Relaxed structures: CV2

Hydrostatic pressure was applied to CV2. The atoms and the lattice relaxed at each pressure.

CV2 (Pbcn), relaxed in r2SCAN (VASP):
{"group": "Pbcn", "cell": {"a": 4.513, "b": 5.746, "c": 5.009}, "sites": [["C", "4c", 0, 0.3747, 0.75], ["V", "8d", 0.2423, 0.1168, 0.5758]]}

CV2 (Pbcn), at 2.5 GPa, relaxed in r2SCAN (VASP):
{"group": "Pbcn", "cell": {"a": 4.498, "b": 5.729, "c": 4.992}, "sites": [["C", "4c", 0, 0.3749, 0.75], ["V", "8d", 0.2418, 0.1169, 0.5757]]}

CV2 (Pbcn), at 2.5 GPa, relaxed in PBEsol (VASP):
{"group": "Pbcn", "cell": {"a": 4.493, "b": 5.662, "c": 4.968}, "sites": [["C", "4c", 0, 0.3734, 0.75], ["V", "8d", 0.2448, 0.1181, 0.5764]]}

CV2 (Pbcn), at 5 GPa, relaxed in r2SCAN (VASP):
{"group": "Pbcn", "cell": {"a": 4.484, "b": 5.713, "c": 4.977}, "sites": [["C", "4c", 0, 0.3751, 0.75], ["V", "8d", 0.2413, 0.1169, 0.5756]]}

CV2 (Pbcn), at 5 GPa, relaxed in PBEsol (VASP):
{"group": "Pbcn", "cell": {"a": 4.478, "b": 5.647, "c": 4.952}, "sites": [["C", "4c", 0, 0.3737, 0.75], ["V", "8d", 0.2442, 0.1181, 0.5762]]}

CV2 (Pbcn), at 10 GPa, relaxed in r2SCAN (VASP):
{"group": "Pbcn", "cell": {"a": 4.457, "b": 5.682, "c": 4.947}, "sites": [["C", "4c", 0, 0.3756, 0.75], ["V", "8d", 0.2404, 0.1169, 0.5755]]}

CV2 (Pbcn), at 10 GPa, relaxed in PBEsol (VASP):
{"group": "Pbcn", "cell": {"a": 4.45, "b": 5.618, "c": 4.923}, "sites": [["C", "4c", 0, 0.3743, 0.75], ["V", "8d", 0.2431, 0.1181, 0.576]]}
